Relaxed structures: YScN2

Films of YScN2 with (110) faces were cut to different thicknesses. Each has the bulk's composition, and bare surfaces. The in-plane lattice was held at the bulk's, and all atoms relaxed.

YScN2 (I41/amd), relaxed in HSE06:
{"group": "I4_1/amd", "origin": 2, "cell": {"a": 4.716, "c": 9.331}, "sites": [["N", "8e", 0, 0.25, 0.1339], ["Sc", "4b", 0, 0.25, 0.375], ["Y", "4a", 0, 0.25, 0.875]]}

YScN2 (I41/amd), relaxed in r2SCAN:
{"group": "I4_1/amd", "origin": 2, "cell": {"a": 4.727, "c": 9.359}, "sites": [["N", "8e", 0, 0.25, 0.1338], ["Sc", "4b", 0, 0.25, 0.375], ["Y", "4a", 0, 0.25, 0.875]]}

YScN2 (I41/amd), relaxed in r2SCAN+D3(BJ)-ATM:
{"group": "I4_1/amd", "origin": 2, "cell": {"a": 4.715, "c": 9.338}, "sites": [["N", "8e", 0, 0.25, 0.1338], ["Sc", "4b", 0, 0.25, 0.375], ["Y", "4a", 0, 0.25, 0.875]]}

The (110) surface of YScN2 (I41/amd), 6.6 Å film, relaxed in HSE06:
16
Lattice="5.7345 0.004 0 -1.8603 5.4244 0 0 0 17.9747" pbc="T T F"
Y -0.93 2.712 6.511
Sc 2.867 0.002 6.726
N 1.043 1.243 6.663
N 2.831 4.186 6.663
Sc 0 0 7.953
N 3.885 1.339 7.975
N -0.01 4.089 7.975
Y 1.937 2.714 8.065
Y 2.867 0.002 9.91
N 0.92 1.377 10
Sc -0.93 2.712 10.021
N 2.954 4.051 10
Sc 1.937 2.714 11.248
N 3.761 1.474 11.312
N 0.113 3.955 11.312
Y 0 0 11.463

The (110) surface of YScN2 (I41/amd), 6.6 Å film, relaxed in PBEsol:
16
Lattice="5.7089 0 0 -1.8557 5.3989 0 0 0 17.9747" pbc="T T F"
Y -0.928 2.699 6.517
Sc 2.854 0 6.73
N 1.036 1.233 6.681
N 2.818 4.166 6.681
Sc 0 0 7.985
N 3.868 1.333 7.99
N -0.015 4.066 7.99
Y 1.927 2.699 8.083
Y 2.854 0 9.892
N 0.913 1.367 9.985
Sc -0.928 2.699 9.99
N 2.94 4.032 9.985
Sc 1.927 2.699 11.245
N 3.745 1.466 11.294
N 0.108 3.933 11.294
Y 0 0 11.458

The (110) surface of YScN2 (I41/amd), 6.6 Å film, relaxed in r2SCAN:
16
Lattice="5.7508 0.002 0 -1.8675 5.4391 0 0 0 17.9747" pbc="T T F"
Y -0.934 2.72 6.501
Sc 2.875 0.001 6.717
N 1.043 1.245 6.661
N 2.84 4.196 6.661
Sc 0 0 7.954
N 3.894 1.34 7.975
N -0.011 4.101 7.975
Y 1.942 2.721 8.067
Y 2.875 0.001 9.908
N 0.923 1.381 9.999
Sc -0.934 2.72 10.021
N 2.961 4.06 9.999
N 3.774 1.476 11.314
Sc 1.942 2.721 11.257
N 0.109 3.965 11.314
Y 0 0 11.473

The (110) surface of YScN2 (I41/amd), 6.6 Å film, relaxed in r2SCAN+D3(BJ)-ATM:
16
Lattice="5.7372 0.0013 0 -1.8637 5.426 0 0 0 17.9747" pbc="T T F"
Y -0.932 2.713 6.502
Sc 2.869 0.001 6.721
N 1.041 1.241 6.663
N 2.832 4.186 6.663
Sc 0 0 7.964
N 3.887 1.338 7.982
N -0.013 4.089 7.982
Y 1.937 2.714 8.071
Y 2.869 0.001 9.904
N 0.918 1.376 9.992
Sc -0.932 2.713 10.011
N 2.955 4.051 9.992
N 3.764 1.473 11.312
Sc 1.937 2.714 11.254
N 0.109 3.954 11.312
Y 0 0 11.472

The (110) surface of YScN2 (I41/amd), 9.9 Å film, relaxed in HSE06:
24
Lattice="5.7345 0.004 0 -1.8603 5.4244 0 0 0 21.2912" pbc="T T F"
Y -0.93 2.712 6.495
N 1.062 1.222 6.638
N 2.812 4.207 6.638
Sc 2.867 0.002 6.72
Sc 0 0 7.949
N 3.899 1.356 8
N -0.025 4.073 8
Y 1.937 2.714 8.087
Y 2.867 0.002 9.866
N 0.941 1.432 9.92
Sc -0.93 2.712 9.896
N 2.933 3.996 9.92
Y 0 0 11.425
N 3.808 1.434 11.371
Sc 1.937 2.714 11.395
N 0.066 3.994 11.371
Y -0.93 2.712 13.204
Sc 2.867 0.002 13.342
N 1.032 1.354 13.291
N 2.843 4.075 13.291
Sc 0 0 14.571
N 3.93 1.224 14.653
N -0.055 4.205 14.653
Y 1.937 2.714 14.796

The (110) surface of YScN2 (I41/amd), 9.9 Å film, relaxed in PBEsol:
24
Lattice="5.7089 0 0 -1.8557 5.3989 0 0 0 21.2912" pbc="T T F"
Y -0.928 2.699 6.513
Sc 2.854 0 6.734
N 1.054 1.213 6.665
N 2.8 4.186 6.665
Sc 0 0 7.993
N 3.881 1.348 8.024
N -0.027 4.051 8.024
Y 1.927 2.699 8.11
Y 2.854 0 9.863
N 0.934 1.423 9.92
Sc -0.928 2.699 9.892
N 2.919 3.976 9.92
Y 0 0 11.428
N 3.788 1.423 11.371
Sc 1.927 2.699 11.4
N 0.065 3.976 11.371
Y -0.928 2.699 13.181
Sc 2.854 0 13.298
N 1.026 1.348 13.268
N 2.827 4.051 13.268
Sc 0 0 14.557
N 3.908 1.213 14.626
N -0.055 4.186 14.626
Y 1.927 2.699 14.778

The (110) surface of YScN2 (I41/amd), 9.9 Å film, relaxed in r2SCAN:
24
Lattice="5.7508 0.002 0 -1.8675 5.4391 0 0 0 21.2912" pbc="T T F"
Y -0.934 2.72 6.481
N 1.061 1.225 6.631
N 2.822 4.216 6.631
Sc 2.875 0.001 6.707
Sc 0 0 7.946
N 3.908 1.356 7.996
N -0.025 4.085 7.996
Y 1.942 2.721 8.083
Y 2.875 0.001 9.862
N 0.944 1.436 9.918
Sc -0.934 2.72 9.895
N 2.94 4.005 9.918
Y 0 0 11.43
N 3.819 1.437 11.373
Sc 1.942 2.721 11.396
N 0.064 4.004 11.373
Y -0.934 2.72 13.208
Sc 2.875 0.001 13.345
N 1.033 1.355 13.296
N 2.851 4.086 13.296
Sc 0 0 14.584
N 3.937 1.226 14.66
N -0.054 4.215 14.66
Y 1.942 2.721 14.81

The (110) surface of YScN2 (I41/amd), 9.9 Å film, relaxed in r2SCAN+D3(BJ)-ATM:
24
Lattice="5.7372 0.0013 0 -1.8637 5.426 0 0 0 21.2912" pbc="T T F"
Y -0.932 2.713 6.487
N 1.059 1.221 6.638
N 2.814 4.206 6.638
Sc 2.869 0.001 6.715
Sc 0 0 7.96
N 3.9 1.354 8.006
N -0.027 4.074 8.006
Y 1.937 2.714 8.091
Y 2.869 0.001 9.863
N 0.939 1.431 9.917
Sc -0.932 2.713 9.892
N 2.934 3.996 9.917
Y 0 0 11.429
N 3.808 1.432 11.375
Sc 1.937 2.714 11.399
N 0.066 3.995 11.375
Y -0.932 2.713 13.2
Sc 2.869 0.001 13.331
N 1.032 1.353 13.285
N 2.842 4.074 13.285
Sc 0 0 14.576
N 3.928 1.222 14.654
N -0.054 4.206 14.654
Y 1.937 2.714 14.805

The (110) surface of YScN2 (I41/amd), 13.3 Å film, relaxed in HSE06:
32
Lattice="5.7345 0.004 0 -1.8603 5.4244 0 0 0 24.6077" pbc="T T F"
Y -0.93 2.712 6.485
N 1.068 1.215 6.624
N 2.807 4.214 6.624
Sc 2.867 0.002 6.71
Sc 0 0 7.951
N 3.902 1.36 8.001
N -0.028 4.069 8.001
Y 1.937 2.714 8.077
Y 2.867 0.002 9.846
N 0.934 1.442 9.89
Sc -0.93 2.712 9.868
N 2.94 3.987 9.89
Y 0 0 11.449
N 3.795 1.419 11.394
Sc 1.937 2.714 11.388
N 0.079 4.01 11.394
Sc 2.867 0.002 13.22
N 1.009 1.298 13.214
Y -0.93 2.712 13.158
N 2.865 4.131 13.214
Sc 0 0 14.739
N 3.87 1.275 14.718
N 0.004 4.154 14.718
Y 1.937 2.714 14.762
Y 2.867 0.002 16.531
N 0.902 1.357 16.607
N 2.972 4.072 16.607
Sc -0.93 2.712 16.656
Sc 1.937 2.714 17.897
N 3.737 1.501 17.983
N 0.138 3.927 17.983
Y 0 0 18.122

The (110) surface of YScN2 (I41/amd), 13.3 Å film, relaxed in PBEsol:
32
Lattice="5.7089 0 0 -1.8557 5.3989 0 0 0 24.6077" pbc="T T F"
Y -0.928 2.699 6.513
Sc 2.854 0 6.735
N 1.059 1.206 6.661
N 2.795 4.193 6.661
Sc 0 0 8.003
N 3.884 1.352 8.033
N -0.031 4.047 8.033
Y 1.927 2.699 8.109
Y 2.854 0 9.854
N 0.928 1.432 9.9
Sc -0.928 2.699 9.877
N 2.925 3.967 9.9
N 3.777 1.407 11.402
Sc 1.927 2.699 11.404
N 0.076 3.992 11.402
Y 0 0 11.457
Sc 2.854 0 13.203
N 1.004 1.292 13.205
Y -0.928 2.699 13.151
N 2.849 4.107 13.205
Sc 0 0 14.731
N 3.853 1.268 14.707
N 0 4.131 14.707
Y 1.927 2.699 14.753
Y 2.854 0 16.498
N 0.897 1.348 16.574
Sc -0.928 2.699 16.604
N 2.956 4.051 16.574
N 3.722 1.494 17.946
Sc 1.927 2.699 17.873
N 0.131 3.905 17.946
Y 0 0 18.095

The (110) surface of YScN2 (I41/amd), 13.3 Å film, relaxed in r2SCAN:
32
Lattice="5.7508 0.002 0 -1.8675 5.4391 0 0 0 24.6077" pbc="T T F"
Y -0.934 2.72 6.467
N 1.067 1.218 6.614
N 2.817 4.223 6.614
Sc 2.875 0.001 6.694
Sc 0 0 7.943
N 3.911 1.36 7.992
N -0.028 4.081 7.992
Y 1.942 2.721 8.069
Y 2.875 0.001 9.838
N 0.937 1.446 9.884
Sc -0.934 2.72 9.864
N 2.946 3.995 9.884
Y 0 0 11.448
N 3.806 1.422 11.391
Sc 1.942 2.721 11.386
N 0.077 4.019 11.391
Sc 2.875 0.001 13.222
N 1.011 1.3 13.216
Y -0.934 2.72 13.16
N 2.872 4.141 13.216
Sc 0 0 14.744
N 3.88 1.276 14.724
N 0.003 4.165 14.724
Y 1.942 2.721 14.77
Y 2.875 0.001 16.538
N 0.906 1.362 16.616
N 2.978 4.079 16.616
Sc -0.934 2.72 16.664
Sc 1.942 2.721 17.913
N 3.751 1.503 17.994
N 0.133 3.938 17.994
Y 0 0 18.14

The (110) surface of YScN2 (I41/amd), 13.3 Å film, relaxed in r2SCAN+D3(BJ)-ATM:
32
Lattice="5.7372 0.0013 0 -1.8637 5.426 0 0 0 24.6077" pbc="T T F"
Y -0.932 2.713 6.477
N 1.064 1.214 6.625
N 2.809 4.213 6.625
Sc 2.869 0.001 6.706
Sc 0 0 7.962
N 3.904 1.357 8.007
N -0.03 4.07 8.007
Y 1.937 2.714 8.082
Y 2.869 0.001 9.844
N 0.933 1.441 9.887
Sc -0.932 2.713 9.866
N 2.941 3.987 9.887
N 3.795 1.417 11.397
Sc 1.937 2.714 11.393
N 0.079 4.011 11.397
Y 0 0 11.451
Sc 2.869 0.001 13.214
N 1.01 1.298 13.211
Y -0.932 2.713 13.157
N 2.863 4.13 13.211
Sc 0 0 14.742
N 3.873 1.274 14.721
N 0.001 4.154 14.721
Y 1.937 2.714 14.764
Y 2.869 0.001 16.526
N 0.902 1.357 16.6
Sc -0.932 2.713 16.645
N 2.972 4.07 16.6
Sc 1.937 2.714 17.901
N 3.741 1.5 17.983
N 0.132 3.927 17.983
Y 0 0 18.13

The (110) surface of YScN2 (I41/amd), 16.6 Å film, relaxed in HSE06:
40
Lattice="5.7345 0.004 0 -1.8603 5.4244 0 0 0 27.9242" pbc="T T F"
Y -0.93 2.712 6.476
N 1.07 1.213 6.614
N 2.804 4.216 6.614
Sc 2.867 0.002 6.702
Sc 0 0 7.945
N 3.903 1.361 7.996
N -0.029 4.067 7.996
Y 1.937 2.714 8.07
Y 2.867 0.002 9.835
N 0.931 1.444 9.873
Sc -0.93 2.712 9.851
N 2.944 3.985 9.873
Y 0 0 11.439
N 3.791 1.414 11.396
Sc 1.937 2.714 11.393
N 0.084 4.015 11.396
Y -0.93 2.712 13.137
Sc 2.867 0.002 13.189
N 1.016 1.289 13.182
N 2.858 4.139 13.182
Sc 0 0 14.735
N 3.883 1.291 14.743
N -0.009 4.137 14.743
Y 1.937 2.714 14.787
Y 2.867 0.002 16.485
N 0.923 1.412 16.528
Sc -0.93 2.712 16.531
N 2.951 4.017 16.528
Y 0 0 18.09
N 3.798 1.446 18.051
Sc 1.937 2.714 18.073
N 0.076 3.983 18.051
N 1.036 1.359 19.928
Y -0.93 2.712 19.854
N 2.838 4.069 19.928
Sc 2.867 0.002 19.979
Sc 0 0 21.222
N 3.937 1.215 21.31
N -0.063 4.214 21.31
Y 1.937 2.714 21.448

The (110) surface of YScN2 (I41/amd), 16.6 Å film, relaxed in PBEsol:
40
Lattice="5.7089 0 0 -1.8557 5.3989 0 0 0 27.9242" pbc="T T F"
Y -0.928 2.699 6.513
Sc 2.854 0 6.735
N 1.061 1.204 6.66
N 2.792 4.195 6.66
Sc 0 0 8.006
N 3.885 1.353 8.037
N -0.032 4.046 8.037
Y 1.927 2.699 8.111
Y 2.854 0 9.853
N 0.924 1.433 9.893
Sc -0.928 2.699 9.87
N 2.929 3.965 9.893
N 3.773 1.403 11.413
Sc 1.927 2.699 11.416
N 0.08 3.996 11.413
Y 0 0 11.456
Y -0.928 2.699 13.141
Sc 2.854 0 13.186
N 1.009 1.284 13.185
N 2.844 4.114 13.185
Sc 0 0 14.738
N 3.864 1.284 14.74
N -0.011 4.114 14.74
Y 1.927 2.699 14.783
Y 2.854 0 16.468
N 0.919 1.403 16.511
Sc -0.928 2.699 16.508
N 2.935 3.996 16.511
N 3.779 1.433 18.031
N 0.075 3.965 18.031
Y 0 0 18.071
Sc 1.927 2.699 18.054
Y -0.928 2.699 19.813
Sc 2.854 0 19.918
N 1.03 1.353 19.887
N 2.823 4.046 19.887
Sc 0 0 21.189
N 3.915 1.204 21.264
N -0.062 4.195 21.264
Y 1.927 2.699 21.411

The (110) surface of YScN2 (I41/amd), 16.6 Å film, relaxed in r2SCAN:
40
Lattice="5.7508 0.002 0 -1.8675 5.4391 0 0 0 27.9242" pbc="T T F"
Y -0.934 2.72 6.454
N 1.069 1.216 6.599
N 2.815 4.225 6.599
Sc 2.875 0.001 6.682
Sc 0 0 7.933
N 3.913 1.361 7.983
N -0.029 4.08 7.983
Y 1.942 2.721 8.058
Y 2.875 0.001 9.823
Sc -0.934 2.72 9.843
N 0.933 1.448 9.863
N 2.95 3.994 9.863
Y 0 0 11.433
N 3.802 1.417 11.389
Sc 1.942 2.721 11.386
N 0.082 4.024 11.389
Y -0.934 2.72 13.135
Sc 2.875 0.001 13.188
N 1.017 1.292 13.18
N 2.866 4.149 13.18
Sc 0 0 14.736
N 3.893 1.293 14.744
N -0.009 4.148 14.744
Y 1.942 2.721 14.789
Y 2.875 0.001 16.491
N 0.926 1.416 16.535
Sc -0.934 2.72 16.538
N 2.957 4.025 16.535
Y 0 0 18.101
N 3.809 1.449 18.061
Sc 1.942 2.721 18.081
N 0.075 3.993 18.061
N 1.037 1.361 19.941
Y -0.934 2.72 19.866
N 2.846 4.081 19.941
Sc 2.875 0.001 19.991
Sc 0 0 21.242
N 3.944 1.217 21.325
N -0.061 4.224 21.325
Y 1.942 2.721 21.47

The (110) surface of YScN2 (I41/amd), 16.6 Å film, relaxed in r2SCAN+D3(BJ)-ATM:
40
Lattice="5.7372 0.0013 0 -1.8637 5.426 0 0 0 27.9242" pbc="T T F"
Y -0.932 2.713 6.468
N 1.066 1.212 6.614
N 2.807 4.215 6.614
Sc 2.869 0.001 6.698
Sc 0 0 7.956
N 3.905 1.359 8.002
N -0.031 4.068 8.002
Y 1.937 2.714 8.075
Y 2.869 0.001 9.833
Sc -0.932 2.713 9.85
N 0.929 1.442 9.871
N 2.945 3.985 9.871
Y 0 0 11.441
N 3.791 1.412 11.4
Sc 1.937 2.714 11.398
N 0.083 4.016 11.4
Y -0.932 2.713 13.137
Sc 2.869 0.001 13.186
N 1.017 1.29 13.18
N 2.857 4.137 13.18
Sc 0 0 14.739
N 3.885 1.291 14.745
N -0.012 4.137 14.745
Y 1.937 2.714 14.787
Y 2.869 0.001 16.483
N 0.922 1.411 16.525
Sc -0.932 2.713 16.526
N 2.951 4.016 16.525
Y 0 0 18.091
N 3.798 1.443 18.053
Sc 1.937 2.714 18.074
N 0.076 3.984 18.053
Y -0.932 2.713 19.85
N 1.036 1.358 19.922
N 2.838 4.069 19.922
Sc 2.869 0.001 19.968
Sc 0 0 21.226
N 3.935 1.213 21.31
N -0.061 4.214 21.31
Y 1.937 2.714 21.456
